Relaxed structures: FeCoB2

Films of FeCoB2 with (010) faces were cut to different thicknesses. Each has the bulk's composition, and bare surfaces. Indices refer to the conventional cell of the ordered crystal (Pmc21). The in-plane lattice was held at the bulk's, and all atoms relaxed.

The (010) surface of FeCoB2 (Pmc21), 3.9 Å film, spin-polarized, relaxed in PBEsol (VASP):
8
Lattice="5.1916 0 0 0 3.005 0 0 0 15.954" pbc="T T F"
B 2.311 0 6.587
Fe 0.908 1.503 6.646
B 2.965 1.503 7.002
Co 4.199 0 7.438
Co 1.604 0 8.516
B 0.369 1.503 8.952
Fe 3.504 1.503 9.308
B 4.906 0 9.367
